Relaxed structures: Au2Cu2In3Sn

The amount of Ni in Au2Cu2In3Sn was varied, by putting it in place of one Au atom (next to 2 Cu, 3 In and 3 Sn) in cells of 32 and 16 atoms. In each cell the atoms and the lattice relaxed.

Ni substituting for Au (next to 2 Cu, 3 In and 3 Sn) in Au2Cu2In3Sn (P3m1), 12.5% Ni, relaxed in PBEsol:
{"group": "P3m1", "cell": {"a": 8.346, "c": 10.464}, "sites": [["Au", "1a", 0, 0, 0.9999], ["Au", "3d", 0.0003, 0.5001, 0.5011], ["Au", "3d", 0.5001, 0.0002, 0.0003], ["Cu", "1a", 0, 0, 0.2527], ["Cu", "1a", 0, 0, 0.7456], ["Cu", "3d", 0.0051, 0.5026, 0.7486], ["Cu", "3d", 0.5027, 0.0053, 0.2527], ["In", "1b", "1/3", "2/3", 0.8626], ["In", "1c", "2/3", "1/3", 0.1366], ["In", "1c", "2/3", "1/3", 0.6397], ["In", "3d", 0.1585, 0.3169, 0.6264], ["In", "3d", 0.1667, 0.3335, 0.1364], ["In", "3d", 0.3329, 0.1665, 0.8624], ["Ni", "1a", 0, 0, 0.4964], ["Sn", "1b", "1/3", "2/3", 0.3603], ["Sn", "3d", 0.3169, 0.1584, 0.3742]]}

Ni substituting for Au (next to 2 Cu, 3 In and 3 Sn) in Au2Cu2In3Sn (P3m1), 25% Ni, relaxed in PBEsol:
16
Lattice="4.1514 0 0 -2.0757 3.5953 0 0 0 20.7593" pbc="T T T"
Au 0 0 0.122
In 0 2.397 1.556
Cu 0 0 2.765
Sn 2.076 1.198 4.093
Ni 0 0 5.171
In 0 2.397 6.336
Cu 0 0 7.602
In 2.076 1.198 8.806
Au 0 0 10.255
In 0 2.397 11.702
Cu 0 0 12.917
Sn 2.076 1.198 14.114
Au 0 0 15.58
In 0 2.397 17.024
Cu 0 0 18.231
In 2.076 1.198 19.423
